Monoclinic BaAu2Al3 from first principles

The starting structure is a calculated one from the Alexandria database (agm003426587).

Structure relaxed by r2SCAN in the program VASP. Relaxed separately: the machine-learned potential PET-OMat-S.

Computing times, on virtual CPUs of a shared Intel Xeon server
Method | k-points | One run
r2SCAN (VASP) | 7×4×7 | not given
r2SCAN (GPAW) | 7×4×7 | 6.9 min on 8 CPUs
MS0 (VASP) | 7×4×7 | not given
PET-OMat-S | n/a | under 1 s on 1 CPU
One run is the wall time to compute the 12-atom cell from scratch, at fixed geometry with those k-points, plus any analysis of its bands, orbitals and charges, which differs between methods.

The density of states is a broadened average over interpolated bands, and can be 20% or more from the value at the Fermi level itself.

data_BaAu2Al3
_symmetry_space_group_name_H-M 'C2/m'
_symmetry_Int_Tables_number 12
_cell_length_a 16.338
_cell_length_b 4.345
_cell_length_c 8.218
_cell_angle_alpha 90
_cell_angle_beta 113.59
_cell_angle_gamma 90
loop_
_atom_site_label
_atom_site_fract_x
_atom_site_fract_y
_atom_site_fract_z
Al1 0.0249 0 0.3559
Al2 0.3173 0 0.5615
Al3 0.4049 0 0.3327
Ba1 0.1522 0 0.0728
Au1 0.1761 0 0.6255
Au2 0.5207 0 0.1916

At 0 K, PET-OMat-S finds no imaginary vibration in a supercell of 24 atoms.

Property | r2SCAN | PET-OMat-S
Formation energy (eV/atom) | −0.562 | −0.521
Volume per atom (Å³) | 22.28 | 22.74
Bulk modulus (GPa) | n/a | 56
Density of states within 0.4 eV of E_F (states/eV per atom) | 0.39 | n/a

It has no band gap in r2SCAN, and the states at the Fermi level are mainly Au p, Au d and Al p.